Relaxed structures: TiNb2Mo3

Films of TiNb2Mo3 with (010) faces were cut to different thicknesses. Each has the bulk's composition, and bare surfaces. Indices refer to the conventional cell of the ordered crystal (Cmm2). The in-plane lattice was held at the bulk's, and all atoms relaxed.

TiNb2Mo3 (Cmm2), relaxed in r2SCAN+D3(BJ)-ATM:
{"group": "Cmm2", "cell": {"a": 3.186, "b": 4.528, "c": 13.622}, "sites": [["Mo", "2a", 0, 0, 0.0097], ["Mo", "2a", 0, 0, 0.3278], ["Mo", "2b", 0, 0.5, 0.1688], ["Nb", "2a", 0, 0, 0.6627], ["Nb", "2b", 0, 0.5, 0.8422], ["Ti", "2b", 0, 0.5, 0.4888]]}

The (010) surface of TiNb2Mo3 (Cmm2), 4.5 Å film, relaxed in r2SCAN:
12
Lattice="3.1942 0 0 0 13.6619 0 0 0 15.2525" pbc="T T F"
Nb 1.597 9.157 6.433
Nb 0 11.298 6.429
Ti 0 6.941 6.517
Mo 0 2.227 6.728
Mo 1.597 4.709 6.717
Mo 1.597 13.485 6.667
Mo 1.597 2.227 8.524
Mo 0 4.709 8.536
Mo 0 13.485 8.586
Ti 1.597 6.941 8.735
Nb 0 9.157 8.82
Nb 1.597 11.298 8.824

The (010) surface of TiNb2Mo3 (Cmm2), 4.5 Å film, relaxed in PBEsol:
12
Lattice="3.1704 0 0 0 13.5357 0 0 0 15.2525" pbc="T T F"
Ti 0 6.827 6.532
Nb 1.585 9.06 6.493
Nb 0 11.22 6.455
Mo 0 2.229 6.713
Mo 1.585 4.629 6.701
Mo 1.585 13.41 6.666
Mo 1.585 2.229 8.54
Mo 0 4.629 8.551
Mo 0 13.41 8.586
Ti 1.585 6.827 8.72
Nb 0 9.06 8.76
Nb 1.585 11.22 8.797

The (010) surface of TiNb2Mo3 (Cmm2), 4.5 Å film, relaxed in r2SCAN+D3(BJ)-ATM:
12
Lattice="3.1864 0 0 0 13.6229 0 0 0 15.2525" pbc="T T F"
Nb 1.593 9.127 6.43
Nb 0 11.269 6.429
Ti 0 6.916 6.517
Mo 0 2.223 6.725
Mo 1.593 4.692 6.713
Mo 1.593 13.453 6.663
Mo 1.593 2.223 8.528
Mo 0 4.692 8.54
Mo 0 13.453 8.589
Ti 1.593 6.916 8.736
Nb 0 9.127 8.822
Nb 1.593 11.269 8.824

The (010) surface of TiNb2Mo3 (Cmm2), 6.8 Å film, relaxed in r2SCAN:
18
Lattice="3.1942 0 0 0 13.6619 0 0 0 17.505" pbc="T T F"
Nb 0 11.517 6.449
Ti 0 6.64 6.475
Nb 1.597 9.125 6.505
Mo 1.597 0.114 6.587
Mo 0 2.28 6.605
Mo 1.597 4.467 6.62
Mo 0 0.068 8.752
Mo 1.597 2.282 8.752
Mo 0 4.514 8.752
Ti 1.597 6.753 8.752
Nb 0 9.106 8.752
Nb 1.597 11.455 8.752
Mo 1.597 0.114 10.918
Mo 0 2.28 10.9
Mo 1.597 4.467 10.885
Ti 0 6.64 11.03
Nb 1.597 9.125 11
Nb 0 11.517 11.056

The (010) surface of TiNb2Mo3 (Cmm2), 6.8 Å film, relaxed in PBEsol:
18
Lattice="3.1704 0 0 0 13.5357 0 0 0 17.505" pbc="T T F"
Ti 0 6.597 6.501
Nb 1.585 9.035 6.518
Nb 0 11.396 6.468
Mo 1.585 0.107 6.602
Mo 0 2.261 6.62
Mo 1.585 4.436 6.629
Mo 0 0.057 8.752
Mo 1.585 2.265 8.752
Mo 0 4.48 8.752
Ti 1.585 6.694 8.752
Nb 0 9.019 8.752
Nb 1.585 11.338 8.752
Mo 1.585 0.107 10.903
Mo 0 2.261 10.885
Mo 1.585 4.436 10.876
Ti 0 6.597 11.004
Nb 1.585 9.035 10.987
Nb 0 11.396 11.037

The (010) surface of TiNb2Mo3 (Cmm2), 6.8 Å film, relaxed in r2SCAN+D3(BJ)-ATM:
18
Lattice="3.1864 0 0 0 13.6229 0 0 0 17.505" pbc="T T F"
Ti 0 6.627 6.48
Nb 1.593 9.095 6.505
Nb 0 11.481 6.451
Mo 1.593 0.112 6.587
Mo 0 2.274 6.607
Mo 1.593 4.457 6.621
Mo 0 0.065 8.752
Mo 1.593 2.276 8.752
Mo 0 4.503 8.752
Ti 1.593 6.736 8.752
Nb 0 9.079 8.752
Nb 1.593 11.42 8.752
Mo 1.593 0.112 10.918
Mo 0 2.274 10.898
Mo 1.593 4.457 10.884
Ti 0 6.627 11.025
Nb 1.593 9.095 11
Nb 0 11.481 11.054

The (010) surface of TiNb2Mo3 (Cmm2), 9.0 Å film, relaxed in r2SCAN:
24
Lattice="3.1942 0 0 0 13.6619 0 0 0 19.7575" pbc="T T F"
Ti 0 6.58 6.445
Nb 1.597 9.099 6.525
Nb 0 11.562 6.48
Mo 1.597 0.106 6.607
Mo 0 2.334 6.621
Mo 1.597 4.469 6.587
Mo 0 0.102 8.749
Mo 1.597 2.311 8.748
Ti 1.597 6.702 8.691
Nb 0 9.061 8.71
Nb 1.597 11.474 8.724
Mo 0 4.509 8.771
Mo 1.597 0.102 11.008
Mo 0 2.311 11.01
Mo 1.597 4.509 10.986
Nb 1.597 9.061 11.048
Nb 0 11.474 11.033
Ti 0 6.702 11.067
Mo 1.597 2.334 13.136
Mo 0 0.106 13.15
Mo 0 4.469 13.17
Nb 0 9.099 13.233
Ti 1.597 6.58 13.312
Nb 1.597 11.562 13.278

The (010) surface of TiNb2Mo3 (Cmm2), 9.0 Å film, relaxed in PBEsol:
24
Lattice="3.1704 0 0 0 13.5357 0 0 0 19.7575" pbc="T T F"
Ti 0 6.548 6.483
Nb 1.585 9.021 6.54
Nb 0 11.436 6.506
Mo 1.585 0.101 6.628
Mo 0 2.304 6.641
Mo 1.585 4.438 6.62
Ti 1.585 6.651 8.706
Nb 0 8.976 8.72
Nb 1.585 11.353 8.733
Mo 0 0.091 8.758
Mo 1.585 2.285 8.759
Mo 0 4.475 8.778
Mo 1.585 0.091 10.999
Mo 0 2.285 10.998
Mo 1.585 4.475 10.979
Nb 1.585 8.976 11.037
Nb 0 11.353 11.025
Ti 0 6.651 11.052
Mo 0 0.101 13.129
Mo 1.585 2.304 13.117
Mo 0 4.438 13.138
Nb 0 9.021 13.217
Ti 1.585 6.548 13.274
Nb 1.585 11.436 13.251

The (010) surface of TiNb2Mo3 (Cmm2), 9.0 Å film, relaxed in r2SCAN+D3(BJ)-ATM:
24
Lattice="3.1864 0 0 0 13.6229 0 0 0 19.7575" pbc="T T F"
Ti 0 6.571 6.455
Nb 1.593 9.07 6.526
Nb 0 11.525 6.485
Mo 1.593 0.104 6.611
Mo 0 2.327 6.625
Mo 1.593 4.46 6.593
Ti 1.593 6.687 8.698
Nb 0 9.033 8.715
Nb 1.593 11.437 8.728
Mo 0 0.099 8.753
Mo 1.593 2.304 8.752
Mo 0 4.498 8.774
Mo 1.593 0.099 11.005
Mo 0 2.304 11.006
Mo 1.593 4.498 10.983
Nb 1.593 9.033 11.043
Nb 0 11.437 11.03
Ti 0 6.687 11.06
Mo 0 0.104 13.146
Mo 1.593 2.327 13.132
Mo 0 4.46 13.164
Nb 0 9.07 13.232
Ti 1.593 6.571 13.303
Nb 1.593 11.525 13.272
